Computed properties of FePt3Ni4 (Immm)

The starting structure is a calculated one from the Alexandria database (agm005906628).

How was it computed?
The geometry is from r2SCAN (VASP, 450 eV cutoff) under symmetry constraints. Single-point runs followed with PBEsol+SOC (VASP). Values from PBEsol (VASP) follow a separate relaxation.

Computing times, on virtual CPUs of a shared Intel Xeon server
Method | k-points | One run
r2SCAN (VASP) | 10×10×10 | not given
r2SCAN (GPAW) | 10×10×10 | 72 min on 8 CPUs
PBEsol (VASP) | 10×10×10 | not given
PBEsol+SOC (VASP) | 10×10×10 | not given
MS-B86bl (VASP) | 10×10×10 | not given
PBEsol+DMFT (w2dynamics) | 10×10×10 | not given
One run is the wall time to compute the 8-atom cell from scratch, at fixed geometry with those k-points, plus any analysis of its bands, orbitals and charges, which differs between methods. DMFT's k-points and times are for primitive cells, which can have fewer atoms, and one run covers its bands and all the iterations of its loop.

r2SCAN tends to overstate a metal's moments. The density of states is a broadened average over interpolated bands, and can be 20% or more from the value at the Fermi level itself. The spins were started parallel, and another order may lie lower.

What does the calculation predict?
Formation energy (eV/atom): r2SCAN gives −0.183, PBEsol gives −0.121
Spin moment per atom (μB): r2SCAN gives 0.95, PBEsol gives 0.86, PBEsol+SOC gives 0.85
Volume per atom (Å³): r2SCAN gives 12.71, PBEsol gives 12.42
Density of states at E_F (states/eV per atom): r2SCAN gives 0.82, PBEsol gives 1.11, PBEsol+SOC gives 1.17

It has no band gap in r2SCAN, and the states at the Fermi level are mainly Ni d. Dynamical mean-field theory (PBEsol+DMFT in w2dynamics; U = 6.6 eV and J = 0.82 eV on Fe d; U = 8.5 eV and J = 0.93 eV on Ni d) describes the paramagnet at 600 K. Such results depend on U and J. The paramagnet is a metal whose carriers scatter off the localised d electrons of Fe, so no mass enhancement is given. It has unscreened d moments of up to 2.8 μB.

What is known of its stability?
At 0 K, the machine-learned potential PET-OMat-S finds no imaginary vibration in a supercell of 32 atoms.

Where are the atoms?
The crystal is orthorhombic (Immm). Its primitive cell in JSON:
{"lattice_angstrom": [[-3.6269, 0.0, 0.0], [0.0, 3.7768, 0.0], [1.8134, -1.8884, -7.4225]], "species": ["Fe", "Ni", "Ni", "Ni", "Ni", "Pt", "Pt", "Pt"], "fractional": [[0.0, 0.0, 0.0], [0.7473, 0.7473, 0.4947], [0.2527, 0.2527, 0.5053], [0.1295, 0.6295, 0.2589], [0.8705, 0.3705, 0.7411], [0.5, 0.5, 0.0], [0.3691, 0.8691, 0.7381], [0.6309, 0.1309, 0.2619]]}